Relaxed structures: YTl3

Films of YTl3 with (111) faces were cut to different thicknesses. Each has the bulk's composition, and bare surfaces. The in-plane lattice was held at the bulk's, and all atoms relaxed.

YTl3 (Pm-3m), relaxed in r2SCAN (VASP):
{"group": "Pm-3m", "cell": {"a": 4.733}, "sites": [["Tl", "3c", 0, 0.5, 0.5], ["Y", "1a", 0, 0, 0]]}

The (111) surface of YTl3 (Pm-3m), 5.4 Å film, relaxed in r2SCAN (VASP):
8
Lattice="6.6936 0 0 -3.3468 5.7968 0 0 0 15.6992" pbc="T T F"
Tl 0 1.799 6.367
Tl -1.789 4.897 6.367
Tl 1.789 4.897 6.367
Y 3.347 1.932 6.962
Y 0 3.865 8.737
Tl 1.558 0.899 9.332
Tl 5.136 0.899 9.332
Tl 3.347 3.998 9.332

The (111) surface of YTl3 (Pm-3m), 5.4 Å film, relaxed in PBEsol (VASP):
8
Lattice="6.6117 0 0 -3.3058 5.7259 0 0 0 15.6992" pbc="T T F"
Tl 0 1.784 6.386
Tl -1.76 4.834 6.386
Tl 1.76 4.834 6.386
Y 3.306 1.909 6.959
Y 0 3.817 8.74
Tl 1.545 0.892 9.314
Tl 5.066 0.892 9.314
Tl 3.306 3.941 9.314

The (111) surface of YTl3 (Pm-3m), 8.1 Å film, relaxed in r2SCAN (VASP):
12
Lattice="6.6936 0 0 -3.3468 5.7968 0 0 0 18.3985" pbc="T T F"
Tl 0 1.903 6.289
Tl -1.699 4.846 6.289
Tl 1.699 4.846 6.289
Y 3.347 1.932 6.643
Tl 1.673 0.966 9.199
Tl 5.02 0.966 9.199
Y 0 3.865 9.199
Tl 3.347 3.865 9.199
Y 0 0 11.756
Tl 3.347 0.03 12.109
Tl 1.699 2.884 12.109
Tl 4.994 2.884 12.109

The (111) surface of YTl3 (Pm-3m), 8.1 Å film, relaxed in PBEsol (VASP):
12
Lattice="6.6117 0 0 -3.3058 5.7259 0 0 0 18.3985" pbc="T T F"
Tl 0 1.88 6.344
Tl -1.678 4.786 6.344
Tl 1.678 4.786 6.344
Y 3.306 1.909 6.655
Tl 1.653 0.954 9.199
Tl 4.959 0.954 9.199
Y 0 3.817 9.199
Tl 3.306 3.817 9.199
Y 0 0 11.744
Tl 3.306 0.029 12.055
Tl 1.678 2.849 12.055
Tl 4.934 2.849 12.055

The (111) surface of YTl3 (Pm-3m), 10.8 Å film, relaxed in r2SCAN (VASP):
16
Lattice="6.6936 0 0 -3.3468 5.7968 0 0 0 21.0977" pbc="T T F"
Tl 0 1.925 6.222
Tl -1.679 4.834 6.222
Tl 1.679 4.834 6.222
Y 3.347 1.932 6.603
Tl 1.654 0.955 9.124
Tl 5.04 0.955 9.124
Tl 3.347 3.887 9.124
Y 0 3.865 9.313
Y 0 0 11.785
Tl -1.654 2.91 11.974
Tl 1.654 2.91 11.974
Tl 0 5.774 11.974
Y 3.347 1.932 14.494
Tl 0 1.939 14.876
Tl -1.667 4.827 14.876
Tl 1.667 4.827 14.876

The (111) surface of YTl3 (Pm-3m), 10.8 Å film, relaxed in PBEsol (VASP):
16
Lattice="6.6117 0 0 -3.3058 5.7259 0 0 0 21.0977" pbc="T T F"
Tl 0 1.901 6.297
Tl -1.659 4.775 6.297
Tl 1.659 4.775 6.297
Y 3.306 1.909 6.636
Tl 1.635 0.944 9.145
Tl 4.977 0.944 9.145
Tl 3.306 3.838 9.145
Y 0 3.817 9.313
Y 0 0 11.784
Tl -1.635 2.873 11.953
Tl 1.635 2.873 11.953
Tl 0 5.705 11.953
Y 3.306 1.909 14.462
Tl 0 1.916 14.8
Tl -1.646 4.768 14.8
Tl 1.646 4.768 14.8
